Relaxed structures from a DFT study of Ga on Ta's site in Ta3N5 (Cmcm)

They can include metastable forms and reference structures, such as a clean host or a free molecule. Learned potentials proposed many of the starting structures, and made any amorphous part.

A periodic cell (GaN50Ta29, charge -2), relaxed in r2SCAN:
80
Lattice="0 -10.2616 0 0 0 10.2984 -9.6807 -5.1308 0" pbc="T T T"
Ta -7.781 -11.654 0.647
Ta -3.871 -11.639 0.623
Ta -9.675 -6.471 0.625
Ta -5.798 -6.508 0.629
Ta -1.888 -6.524 0.645
N -9.679 -12.174 0.658
N -5.807 -12.238 0.763
N -7.741 -7.099 0.755
N -3.871 -7.112 0.755
N -1.935 -1.962 0.759
N -7.749 -9.776 1.228
N -3.864 -9.785 1.226
N -0.001 -9.765 1.184
N -5.817 -4.654 1.224
N -1.936 -4.645 1.228
Ta -5.864 -13.367 2.571
N -7.771 -12.7 2.569
Ga -0.001 -8.382 2.577
Ta -7.752 -8.238 2.572
Ta -3.833 -8.238 2.571
N -5.804 -7.551 2.571
N -1.917 -7.566 2.572
N -9.679 -7.542 2.573
Ta -1.95 -3.11 2.572
N -3.873 -2.432 2.571
N -7.744 -9.775 3.918
N -3.867 -9.784 3.921
N -5.812 -4.653 3.92
N -1.933 -4.645 3.921
N -9.679 -14.898 3.963
N -5.809 -12.24 4.378
N -7.742 -7.099 4.387
N -3.873 -7.111 4.386
N -1.937 -1.961 4.382
N -9.68 -12.177 4.476
Ta -7.784 -11.651 4.506
Ta -3.874 -11.638 4.524
Ta -9.679 -6.471 4.527
Ta -5.8 -6.505 4.52
Ta -1.892 -6.525 4.497
Ta -7.745 -8.9 5.755
Ta -3.872 -8.89 5.757
Ta 0 -8.89 5.752
Ta -5.811 -3.761 5.758
Ta -1.937 -3.772 5.757
N -7.733 -13.421 5.916
N -9.679 -8.296 5.908
N -5.806 -8.293 5.91
N -1.941 -8.29 5.917
N -3.87 -3.16 5.906
N -7.721 -10.739 6.37
N -3.874 -10.745 6.371
N -5.805 -5.614 6.371
N -1.965 -5.608 6.371
N -0.002 -0.479 6.39
N -5.797 -12.962 7.722
N -9.677 -12.913 7.72
Ta -7.73 -12.266 7.725
Ta -3.856 -12.278 7.724
N -7.739 -7.824 7.723
N -3.876 -7.833 7.723
Ta -9.669 -7.149 7.724
Ta -5.799 -7.148 7.725
Ta -1.924 -7.134 7.721
N -1.936 -2.693 7.722
N -7.711 -10.74 9.07
N -3.873 -10.745 9.071
N -9.677 -5.61 9.057
N -5.799 -5.614 9.072
N -1.96 -5.608 9.07
N -7.734 -13.422 9.528
N -5.808 -8.295 9.537
N -1.942 -8.291 9.527
N -3.87 -3.162 9.54
N 0.001 -3.168 9.536
Ta -7.747 -8.902 9.687
Ta -3.874 -8.889 9.685
Ta -0.004 -8.887 9.693
Ta -5.813 -3.761 9.684
Ta -1.938 -3.773 9.687

A periodic cell (GaN50Ta29), relaxed in r2SCAN:
80
Lattice="0 -10.2616 0 0 0 10.2984 -9.6807 -5.1308 0" pbc="T T T"
Ta -1.835 -6.443 0.537
Ta -7.804 -11.667 0.622
Ta -3.896 -11.659 0.625
N -0.001 -7.054 0.555
Ta -9.665 -6.509 0.585
Ta -5.785 -6.509 0.605
N -5.822 -12.27 0.745
N -1.947 -1.965 0.73
N -7.72 -7.088 0.762
N -3.754 -7.09 0.983
N -9.671 -14.933 1.13
N -7.831 -9.799 1.205
N -3.909 -9.806 1.222
N -5.819 -4.673 1.229
N -1.892 -4.619 1.235
Ga -9.417 -13.755 2.53
N -7.761 -12.727 2.549
N -5.899 -7.725 2.543
Ta -7.852 -8.315 2.564
Ta -4.119 -8.287 2.579
Ta -5.853 -3.118 2.566
Ta -1.98 -3.097 2.576
N -3.891 -2.394 2.565
N -0.037 -2.404 2.567
N -1.036 -7.336 3.112
N -7.722 -9.787 3.925
N -3.864 -9.794 3.945
N -5.833 -4.656 3.924
N -2.122 -4.574 3.948
N -9.594 -14.905 4.029
N -0.113 -6.875 4.197
N -3.905 -7.096 4.256
N -5.844 -12.229 4.365
N -7.744 -7.1 4.359
N -1.949 -1.941 4.4
Ta -7.833 -11.687 4.498
Ta -3.899 -11.645 4.524
Ta 0.001 -1.365 4.531
Ta -5.853 -6.487 4.575
Ta -2.053 -6.412 4.572
Ta -7.74 -8.915 5.742
Ta -0.029 -8.951 5.817
Ta -3.868 -8.924 5.768
Ta -5.836 -3.732 5.755
Ta -1.94 -3.703 5.785
N -7.781 -13.4 5.877
N -9.667 -8.272 5.892
N -5.799 -8.287 5.901
N -1.95 -8.266 5.905
N -3.897 -3.137 5.911
N -7.838 -10.752 6.35
N -3.897 -10.742 6.388
N -5.825 -5.606 6.373
N -1.894 -5.558 6.42
N -0.041 -0.498 6.412
N -5.822 -12.971 7.708
Ta -7.746 -12.259 7.716
Ta -3.88 -12.284 7.724
N -7.717 -7.845 7.734
N -3.871 -7.826 7.715
N -0.009 -7.795 7.712
Ta -9.648 -7.172 7.738
Ta -5.775 -7.159 7.734
Ta -1.931 -7.132 7.698
N -1.94 -2.696 7.728
N -0.006 -0.5 9.033
N -7.643 -10.742 9.051
N -3.869 -10.742 9.061
N -5.747 -5.63 9.088
N -1.974 -5.583 9.086
N -7.744 -13.447 9.501
N -9.663 -8.303 9.538
N -1.955 -8.282 9.511
N -3.886 -3.152 9.528
N -5.765 -8.282 9.57
Ta -7.713 -8.908 9.667
Ta -3.845 -8.93 9.693
Ta -0.015 -8.894 9.654
Ta -5.827 -3.753 9.687
Ta -1.945 -3.703 9.695

A periodic cell (GaN50Ta29, charge +2), relaxed in r2SCAN:
80
Lattice="0 -10.2616 0 0 0 10.2984 -9.6807 -5.1308 0" pbc="T T T"
Ta -9.671 -6.633 0.437
Ta -3.859 -11.623 0.648
Ta -5.81 -6.494 0.643
N -5.803 -12.223 0.745
Ta -7.716 -11.683 0.656
N -3.877 -7.101 0.737
Ta -1.958 -6.552 0.659
N -0.002 -7.32 0.775
N -7.76 -7.075 0.786
N -1.919 -1.956 0.779
N -7.764 -9.8 1.208
N -3.865 -9.769 1.235
N -1.918 -4.67 1.212
N -5.807 -4.638 1.233
N -0.021 -0.015 1.786
N -7.7 -12.59 2.603
Ta -7.75 -8.285 2.57
Ta -3.873 -8.228 2.589
N -5.789 -7.536 2.567
N -1.989 -7.44 2.605
Ta -1.947 -3.154 2.564
Ta -5.822 -3.098 2.589
N -0.001 -2.643 2.627
N -3.89 -2.414 2.565
Ga -0.001 -7.88 2.666
N -0.013 -9.846 2.942
N -7.719 -9.796 3.942
N -3.862 -9.764 3.931
N -1.956 -4.664 3.945
N -5.813 -4.632 3.935
N -7.725 -7.082 4.34
N -1.954 -1.956 4.346
N -5.795 -12.23 4.427
N -3.886 -7.108 4.433
Ta -7.705 -11.652 4.534
Ta -3.865 -11.619 4.516
N -0.002 -7.239 4.515
Ta -9.676 -6.707 4.516
Ta -5.806 -6.488 4.52
Ta -1.971 -6.521 4.527
Ta -7.712 -8.912 5.771
Ta -3.898 -8.892 5.767
N -9.676 -8.219 5.825
Ta -5.784 -3.763 5.769
Ta -1.975 -3.777 5.769
N -5.826 -8.288 5.922
N -3.854 -3.16 5.92
N -7.708 -13.421 5.968
Ta -0.003 -8.694 6.015
N -1.968 -8.288 5.968
N -9.679 -5.515 6.129
N -7.72 -10.728 6.401
N -3.865 -10.74 6.37
N -5.808 -5.608 6.373
N -1.973 -5.595 6.403
N -5.745 -12.91 7.738
Ta -7.596 -12.236 7.745
Ta -3.804 -12.235 7.731
N -7.796 -7.78 7.696
N -3.925 -7.791 7.741
Ta -5.852 -7.11 7.73
Ta -2.064 -7.097 7.743
Ta -9.668 -7.021 7.654
N -1.876 -2.646 7.694
N -0.001 -7.774 7.776
N -7.738 -10.754 9.086
N -3.865 -10.737 9.086
N -5.805 -5.606 9.083
N -1.946 -5.622 9.09
N -9.675 -5.543 9.074
N -7.715 -13.434 9.523
N -9.679 -8.288 9.491
N -5.845 -8.29 9.539
N -1.961 -8.307 9.524
N -3.838 -3.163 9.539
Ta -0.005 -8.749 9.551
Ta -7.748 -8.931 9.683
Ta -3.912 -8.894 9.697
Ta -5.772 -3.767 9.698
Ta -1.942 -3.793 9.688

A periodic cell (GaN50Ta29, charge +2, atomic moments summing to 1.4 μB), relaxed in r2SCAN:
80
Lattice="0 -10.2616 0 0 0 10.2984 -9.6807 -5.1308 0" pbc="T T T"
Ta -7.718 -11.683 0.645
Ta -3.863 -11.634 0.637
Ta -9.676 -6.657 0.554
Ta -5.809 -6.503 0.632
N -5.805 -12.233 0.739
N -0.002 -7.332 0.746
N -3.875 -7.111 0.731
Ta -1.957 -6.554 0.65
N -7.731 -7.14 0.764
N -1.944 -2.008 0.76
N -7.768 -9.815 1.218
N -3.858 -9.779 1.229
N -1.913 -4.682 1.216
N -5.823 -4.647 1.227
N -0.004 -10.26 1.876
N -7.71 -12.598 2.597
Ta -7.729 -8.286 2.563
Ta -3.859 -8.235 2.584
N -5.789 -7.552 2.569
N -1.98 -7.446 2.595
Ta -1.962 -3.155 2.563
Ta -5.836 -3.104 2.584
N -0.001 -2.568 2.58
N -3.89 -2.428 2.568
Ga -0.004 -7.907 2.659
N -0.006 -9.883 3.092
N -7.739 -9.791 3.937
N -3.861 -9.768 3.927
N -1.932 -4.659 3.939
N -5.814 -4.636 3.93
N -7.734 -7.093 4.343
N -1.943 -1.962 4.346
N -5.794 -12.226 4.415
N -3.887 -7.105 4.422
Ta -7.705 -11.646 4.527
Ta -3.862 -11.623 4.516
N -0.003 -7.213 4.508
Ta -9.676 -6.656 4.531
Ta -5.811 -6.491 4.519
Ta -1.971 -6.515 4.524
Ta -7.725 -8.896 5.764
Ta -3.901 -8.891 5.763
N -9.678 -8.192 5.84
Ta -5.782 -3.761 5.765
Ta -1.963 -3.762 5.763
N -5.832 -8.288 5.919
N -3.848 -3.158 5.915
N -7.708 -13.419 5.959
Ta -0.002 -8.682 5.985
N -1.968 -8.287 5.961
N -9.679 -5.503 6.169
N -7.72 -10.721 6.387
N -3.859 -10.738 6.365
N -5.814 -5.607 6.368
N -1.98 -5.589 6.387
N -9.679 -12.882 7.746
N -5.744 -12.909 7.725
Ta -7.584 -12.217 7.736
Ta -3.806 -12.239 7.727
N -7.803 -7.77 7.705
N -3.929 -7.789 7.726
Ta -5.852 -7.115 7.724
Ta -2.08 -7.085 7.734
Ta -9.669 -7.004 7.696
N -1.871 -2.639 7.704
N -7.734 -10.753 9.088
N -3.857 -10.746 9.082
N -5.809 -5.616 9.079
N -1.943 -5.622 9.086
N -9.679 -5.536 9.184
N -7.713 -13.442 9.496
Ta -0.004 -8.721 9.505
N -9.679 -8.258 9.516
N -5.834 -8.305 9.516
N -1.965 -8.31 9.495
N -3.848 -3.175 9.52
Ta -7.741 -8.915 9.692
Ta -3.907 -8.902 9.691
Ta -5.778 -3.775 9.691
Ta -1.95 -3.785 9.691

A periodic cell (GaN50Ta29, charge +4), relaxed in r2SCAN:
80
Lattice="0 -10.2616 0 0 0 10.2984 -9.6807 -5.1308 0" pbc="T T T"
Ta -2.01 -6.395 0.541
Ta -3.875 -11.625 0.611
Ta -9.673 -6.563 0.615
Ta -5.826 -6.51 0.577
Ta -7.679 -11.666 0.655
N -1.953 -1.972 0.727
N -5.806 -12.217 0.757
N -7.737 -7.116 0.767
N -3.83 -7.069 0.958
N -9.634 -14.927 1.112
N -7.783 -9.803 1.218
N -3.899 -9.781 1.205
N -5.825 -4.664 1.21
N -2.079 -4.585 1.215
N -0.093 -6.81 1.296
N -0.718 -6.833 2.467
Ga -8.879 -14.193 2.593
N -7.638 -12.806 2.574
Ta -7.845 -8.327 2.575
Ta -4.152 -8.311 2.568
N -5.917 -7.724 2.574
Ta -5.736 -3.183 2.572
Ta -1.993 -3.088 2.581
N -0.042 -2.387 2.577
N -3.87 -2.349 2.582
N -0.205 -6.799 3.679
N -7.8 -9.807 3.927
N -5.841 -4.657 3.942
N -2.023 -4.589 3.942
N -3.848 -9.765 3.955
N -9.638 -14.928 4.067
N -3.843 -7.047 4.199
N -5.825 -12.187 4.39
N -7.74 -7.12 4.381
N -1.957 -1.974 4.426
Ta -7.704 -11.679 4.45
Ta -3.879 -11.615 4.535
Ta -9.675 -6.567 4.545
Ta -5.835 -6.503 4.579
Ta -2.052 -6.389 4.642
N -7.858 -13.378 5.795
Ta -7.73 -8.921 5.771
Ta -3.838 -8.919 5.785
N -1.88 -8.211 5.836
Ta -5.882 -3.748 5.779
Ta -1.992 -3.67 5.777
Ta -0.041 -9.048 5.89
N -5.767 -8.289 5.887
N 0.001 -3.179 5.901
N -3.946 -3.129 5.915
N -7.808 -10.774 6.336
N -3.863 -10.726 6.399
N -5.843 -5.615 6.378
N -2.011 -5.571 6.398
N -0.068 -0.573 6.441
N -5.907 -12.985 7.718
Ta -3.924 -12.29 7.721
Ta -7.807 -12.235 7.716
N -7.711 -7.883 7.725
N -0.019 -7.864 7.733
N -3.828 -7.832 7.726
Ta -9.669 -7.254 7.733
Ta -5.783 -7.173 7.727
Ta -1.924 -7.126 7.74
N -1.979 -2.713 7.723
N -0.048 -0.556 9.021
N -7.758 -10.764 9.092
N -3.845 -10.732 9.053
N -5.841 -5.622 9.07
N -1.937 -5.576 9.072
N -3.942 -3.142 9.522
N -7.844 -13.381 9.641
Ta -0.036 -9.035 9.594
N -5.766 -8.284 9.563
N -1.897 -8.229 9.614
N -0.001 -3.176 9.556
Ta -7.723 -8.908 9.678
Ta -3.837 -8.922 9.672
Ta -5.877 -3.755 9.669
Ta -1.996 -3.678 9.683

A periodic cell (GaN50Ta29, charge +1, atomic moments summing to 0.7 μB), relaxed in r2SCAN:
80
Lattice="0 -10.2616 0 0 0 10.2984 -9.6807 -5.1308 0" pbc="T T T"
Ta -9.675 -6.534 0.52
Ta -3.855 -11.631 0.641
Ta -5.817 -6.502 0.637
N -5.805 -12.229 0.739
Ta -7.725 -11.688 0.655
N -3.877 -7.105 0.731
Ta -1.952 -6.559 0.659
N -0.001 -7.336 0.793
N -7.745 -7.13 0.757
N -1.931 -1.998 0.755
N -7.773 -9.814 1.218
N -3.862 -9.774 1.232
N -1.911 -4.681 1.217
N -5.816 -4.644 1.23
N -0.008 -0.046 1.826
N -7.692 -12.588 2.608
Ta -7.753 -8.285 2.556
Ta -3.869 -8.226 2.589
N -5.791 -7.535 2.568
N -1.998 -7.437 2.605
Ta -1.938 -3.153 2.555
Ta -5.825 -3.095 2.587
N 0 -2.646 2.613
N -3.887 -2.41 2.565
Ga -0.002 -7.957 2.689
N -0.013 -9.883 3.059
N -7.719 -9.793 3.937
N -3.861 -9.763 3.93
N -1.954 -4.661 3.938
N -5.814 -4.631 3.932
N -7.734 -7.091 4.342
N -1.943 -1.961 4.347
N -5.788 -12.227 4.428
N -3.892 -7.104 4.434
Ta -7.705 -11.646 4.524
Ta -3.857 -11.621 4.517
N -0.002 -7.207 4.519
Ta -9.675 -6.617 4.479
Ta -5.813 -6.489 4.52
Ta -1.969 -6.515 4.522
Ta -7.732 -8.895 5.761
Ta -3.899 -8.887 5.768
N -9.677 -8.196 5.826
Ta -5.784 -3.759 5.769
Ta -1.957 -3.762 5.759
N -5.829 -8.286 5.919
N -3.851 -3.157 5.917
N -7.708 -13.417 5.961
Ta -0.002 -8.687 5.999
N -1.967 -8.283 5.963
N 0.001 -0.371 6.131
N -7.728 -10.72 6.394
N -3.858 -10.736 6.369
N -5.813 -5.606 6.372
N -1.971 -5.588 6.395
N -5.753 -12.909 7.73
Ta -7.601 -12.218 7.746
Ta -3.81 -12.244 7.728
N -7.786 -7.781 7.695
N -3.92 -7.79 7.733
Ta -5.847 -7.119 7.727
Ta -2.061 -7.086 7.744
Ta -9.67 -7.048 7.674
N -1.887 -2.647 7.692
N 0.001 -7.777 7.769
N -7.739 -10.756 9.095
N -3.858 -10.741 9.082
N -5.811 -5.61 9.081
N -1.938 -5.624 9.095
N -9.678 -5.539 9.069
N -7.718 -13.441 9.512
N -9.68 -8.277 9.473
N -5.838 -8.303 9.521
N -1.96 -8.309 9.513
N -3.844 -3.171 9.524
Ta -0.004 -8.758 9.562
Ta -7.762 -8.91 9.696
Ta -3.911 -8.898 9.694
Ta -5.774 -3.769 9.695
Ta -1.927 -3.779 9.698

A periodic cell (GaN50Ta29, charge +3, atomic moments summing to 0.7 μB), relaxed in r2SCAN:
80
Lattice="0 -10.2616 0 0 0 10.2984 -9.6807 -5.1308 0" pbc="T T T"
Ta -9.676 -6.808 0.497
Ta -7.711 -11.678 0.642
Ta -3.871 -11.629 0.645
Ta -5.8 -6.501 0.639
Ta -1.963 -6.548 0.646
N -5.807 -12.233 0.745
N -0.002 -7.308 0.727
N -3.873 -7.112 0.739
N -7.731 -7.099 0.785
N -1.947 -1.973 0.779
N -7.751 -9.803 1.208
N -3.858 -9.777 1.235
N -1.931 -4.671 1.208
N -5.821 -4.646 1.232
N -0.015 -10.155 1.809
N -7.719 -12.594 2.596
Ta -7.72 -8.284 2.572
Ta -3.862 -8.237 2.586
Ga -0.004 -7.773 2.641
N -5.785 -7.558 2.573
N -1.969 -7.442 2.598
Ta -1.976 -3.155 2.571
Ta -5.834 -3.108 2.586
N -0.002 -2.546 2.57
N -3.896 -2.436 2.571
N -0.009 -9.817 2.954
N -7.734 -9.789 3.943
N -3.859 -9.767 3.929
N -1.937 -4.657 3.945
N -5.816 -4.636 3.933
N -7.727 -7.08 4.337
N -1.952 -1.952 4.342
N -5.799 -12.228 4.415
N -3.882 -7.106 4.421
Ta -7.701 -11.647 4.541
Ta -3.868 -11.62 4.515
N -0.003 -7.231 4.511
Ta -5.805 -6.489 4.52
Ta -1.976 -6.515 4.535
Ta -9.677 -6.745 4.564
Ta -7.706 -8.914 5.775
Ta -3.9 -8.893 5.764
N -9.676 -8.222 5.843
Ta -5.782 -3.764 5.767
Ta -1.98 -3.777 5.775
N -5.829 -8.288 5.921
N -3.851 -3.159 5.918
N -7.707 -13.421 5.96
Ta -0.002 -8.686 6.005
N -1.968 -8.29 5.961
N -9.679 -5.515 6.153
N -7.713 -10.729 6.398
N -3.867 -10.74 6.367
N -5.806 -5.608 6.37
N -1.983 -5.596 6.399
N -5.74 -12.913 7.73
Ta -7.584 -12.24 7.738
Ta -3.803 -12.229 7.729
N -7.811 -7.765 7.71
N -3.93 -7.794 7.732
Ta -5.852 -7.105 7.726
Ta -2.077 -7.103 7.736
Ta -9.668 -6.967 7.688
N -1.861 -2.635 7.709
N 0 -7.768 7.759
N -7.718 -10.757 9.078
N -3.869 -10.746 9.088
N -5.799 -5.615 9.085
N -1.963 -5.624 9.08
N -9.677 -5.565 9.21
N -7.714 -13.441 9.508
Ta -0.004 -8.737 9.509
N -9.677 -8.298 9.516
N -5.829 -8.298 9.529
N -1.963 -8.311 9.508
N -3.853 -3.172 9.53
Ta -7.706 -8.939 9.674
Ta -3.901 -8.902 9.697
Ta -5.784 -3.776 9.697
Ta -1.983 -3.803 9.676

A periodic cell (GaN50Ta29, charge -2), relaxed in r2SCAN:
80
Lattice="0 -10.2616 0 0 0 10.2984 -9.6807 -5.1308 0" pbc="T T T"
Ta -7.745 -11.632 0.621
Ta -3.868 -11.636 0.613
Ta -9.676 -6.489 0.614
Ta -5.802 -6.507 0.615
Ta -1.923 -6.502 0.623
N 0.001 -7.085 0.743
N -5.804 -12.234 0.759
N -7.743 -7.096 0.761
N -3.875 -7.104 0.757
N -1.938 -1.966 0.761
N -7.74 -9.78 1.23
N -3.886 -9.784 1.222
N -0.002 -9.777 1.216
N -5.801 -4.652 1.222
N -1.944 -4.649 1.23
N -7.734 -12.701 2.561
Ta -0.012 -8.26 2.611
Ta -7.762 -8.247 2.583
Ta -3.885 -8.248 2.574
N -5.809 -7.561 2.569
N -1.949 -7.574 2.562
Ta -5.82 -3.116 2.581
Ta -1.941 -3.116 2.586
N -0.002 -2.451 2.573
N -3.874 -2.427 2.572
N -9.679 -14.889 3.898
N -7.712 -9.775 3.928
N -3.863 -9.785 3.921
N -5.814 -4.654 3.922
N -1.966 -4.644 3.928
N -0.001 -6.97 4.283
N -5.812 -12.245 4.388
N -7.743 -7.089 4.38
N -3.871 -7.111 4.384
N -1.937 -1.961 4.384
Ta -7.774 -11.651 4.539
Ta -3.87 -11.638 4.535
Ta -5.806 -6.504 4.538
Ta -1.906 -6.52 4.541
Ta -9.677 -6.434 4.535
Ga -0.003 -8.968 5.82
Ta -7.735 -8.898 5.758
Ta -3.808 -8.884 5.761
Ta -5.872 -3.75 5.767
Ta -1.94 -3.767 5.757
N -7.801 -13.416 5.903
N -9.677 -8.339 5.907
N -5.785 -8.291 5.908
N -1.878 -8.284 5.902
N -3.887 -3.161 5.907
N -7.715 -10.74 6.379
N -3.84 -10.743 6.374
N -9.678 -5.67 6.387
N -5.834 -5.612 6.374
N -1.961 -5.609 6.379
N -5.813 -12.968 7.713
Ta -7.759 -12.287 7.712
Ta -3.863 -12.29 7.708
N -7.734 -7.84 7.729
N -3.863 -7.843 7.721
Ta -5.797 -7.16 7.711
Ta -1.899 -7.157 7.716
Ta -9.672 -7.127 7.675
N -1.938 -2.703 7.726
N -9.678 -12.899 7.818
N -7.737 -10.744 9.075
N -3.878 -10.747 9.067
N -9.676 -5.614 9.077
N -5.795 -5.616 9.067
N -1.941 -5.614 9.075
N -7.728 -13.429 9.548
N -5.809 -8.289 9.537
N -1.948 -8.3 9.55
N -3.87 -3.159 9.534
N 0 -3.174 9.555
Ta -7.761 -8.892 9.673
Ta -3.879 -8.893 9.671
Ta -0.002 -8.88 9.66
Ta -5.809 -3.764 9.678
Ta -1.929 -3.764 9.676

A periodic cell (GaN50Ta29), relaxed in r2SCAN:
80
Lattice="0 -10.2616 0 0 0 10.2984 -9.6807 -5.1308 0" pbc="T T T"
Ta -7.661 -11.596 0.573
Ta -3.847 -11.619 0.596
Ta -9.676 -6.49 0.648
Ta -5.824 -6.493 0.599
Ta -2.01 -6.466 0.583
N -9.678 -12.162 0.727
N -5.781 -12.214 0.733
N -3.897 -7.083 0.728
N -7.757 -7.088 0.763
N -1.924 -1.957 0.764
N -7.711 -9.775 1.202
N -3.88 -9.771 1.204
N -5.804 -4.641 1.202
N -1.977 -4.642 1.202
N 0 -9.761 1.367
Ta -0.007 -8.078 2.36
N -7.72 -12.689 2.528
Ta -7.71 -8.279 2.549
Ta -3.889 -8.255 2.546
N -5.8 -7.567 2.531
N -1.962 -7.549 2.522
Ta -5.81 -3.125 2.548
Ta -1.984 -3.144 2.55
N -3.882 -2.434 2.54
N 0 -2.492 2.57
N -7.69 -9.813 3.908
N -3.846 -9.785 3.903
N -5.829 -4.653 3.904
N -1.98 -4.681 3.906
N -0.002 -7.15 4.302
N -3.88 -7.108 4.348
N -5.801 -12.238 4.355
N -7.704 -7.157 4.35
N -1.972 -2.031 4.355
Ta -7.724 -11.664 4.517
Ta -3.87 -11.64 4.515
Ta -9.674 -6.812 4.544
Ta -5.803 -6.505 4.527
Ta -1.954 -6.53 4.518
N -0.013 -10.132 5.146
Ta -3.826 -8.893 5.739
Ta -5.849 -3.758 5.743
Ga -9.68 -13.551 5.847
Ta -7.687 -8.938 5.761
Ta -1.989 -3.805 5.757
N -7.711 -13.36 5.932
N -9.675 -8.419 5.864
N -5.776 -8.293 5.9
N -1.969 -8.224 5.935
N -3.896 -3.165 5.901
N -3.844 -10.749 6.349
N -0.001 -0.604 6.329
N -7.714 -10.755 6.369
N -5.833 -5.617 6.353
N -1.97 -5.622 6.37
N -5.782 -12.956 7.737
Ta -7.685 -12.284 7.722
Ta -3.844 -12.267 7.698
N -7.734 -7.85 7.707
N -3.893 -7.827 7.746
Ta -1.979 -7.151 7.725
Ta -9.673 -7.064 7.66
Ta -5.819 -7.138 7.705
N -1.938 -2.717 7.707
N 0.001 -7.795 7.778
N -7.717 -10.725 9.05
N -3.86 -10.732 9.051
N -5.813 -5.602 9.051
N -1.958 -5.593 9.052
N 0.001 -0.458 9.126
N -7.733 -13.417 9.548
N -9.68 -8.258 9.544
N -5.825 -8.273 9.538
N -3.856 -3.141 9.535
Ta -7.767 -8.86 9.633
Ta -3.898 -8.883 9.649
Ta -0.005 -8.851 9.595
N -1.945 -8.287 9.552
Ta -1.923 -3.728 9.633
Ta -5.789 -3.754 9.651

A periodic cell (GaN50Ta29, charge +2), relaxed in r2SCAN:
80
Lattice="0 -10.2616 0 0 0 10.2984 -9.6807 -5.1308 0" pbc="T T T"
Ta -9.676 -6.738 0.543
Ta -7.708 -11.627 0.596
Ta -3.872 -11.607 0.634
Ta -5.798 -6.483 0.627
Ta -1.962 -6.497 0.603
N 0 -7.208 0.686
N -5.806 -12.212 0.756
N -7.726 -7.071 0.801
N -3.872 -7.089 0.758
N -1.954 -1.943 0.794
N -7.745 -9.779 1.208
N -3.872 -9.758 1.233
N -5.811 -4.628 1.227
N -1.942 -4.647 1.207
N -0.002 -10.042 1.909
N -7.747 -12.626 2.574
Ta -7.746 -8.272 2.583
Ta -3.896 -8.221 2.583
Ta -0.005 -8.034 2.606
N -5.789 -7.564 2.579
N -1.936 -7.47 2.574
Ta -5.803 -3.093 2.582
Ta -1.955 -3.143 2.58
N -0.003 -2.56 2.558
N -3.893 -2.435 2.579
N -0.007 -10.038 3.162
N -3.854 -9.765 3.92
N -5.813 -4.632 3.922
N -7.76 -9.784 3.954
N -1.911 -4.65 3.952
N -7.729 -7.069 4.347
N -5.818 -12.221 4.404
N -3.864 -7.095 4.402
N -1.95 -1.946 4.356
Ta -3.875 -11.615 4.525
N -0.003 -7.204 4.459
Ta -5.8 -6.483 4.533
Ta -7.738 -11.653 4.57
Ta -9.678 -6.685 4.637
Ta -1.941 -6.518 4.564
Ta -7.7 -8.893 5.771
Ta -3.838 -8.882 5.761
Ta -5.83 -3.751 5.763
Ta -1.976 -3.762 5.77
N -7.737 -13.412 5.947
N -5.811 -8.274 5.917
N -9.674 -8.235 5.889
N -3.859 -3.151 5.917
Ga -9.677 -13.887 6.012
N -1.934 -8.278 5.95
N -9.675 -5.535 6.231
N -7.696 -10.719 6.396
N -3.854 -10.731 6.367
N -5.822 -5.599 6.372
N -1.996 -5.589 6.397
N -5.759 -12.919 7.724
Ta -7.629 -12.263 7.697
Ta -3.822 -12.232 7.719
N -7.793 -7.765 7.73
N -3.912 -7.802 7.732
Ta -5.837 -7.107 7.718
Ta -2.035 -7.129 7.7
Ta -9.668 -6.953 7.69
N -1.875 -2.628 7.728
N 0.001 -7.775 7.762
N -7.719 -10.731 9.064
N -3.873 -10.729 9.082
N -5.79 -5.598 9.08
N -1.954 -5.599 9.066
N -9.677 -5.532 9.225
N -7.707 -13.415 9.529
Ta -0.004 -8.702 9.456
N -5.826 -8.273 9.538
N -1.969 -8.283 9.533
N -3.853 -3.147 9.534
N -9.676 -8.257 9.561
Ta -7.716 -8.905 9.661
Ta -3.898 -8.883 9.686
Ta -5.787 -3.753 9.685
Ta -1.97 -3.771 9.659
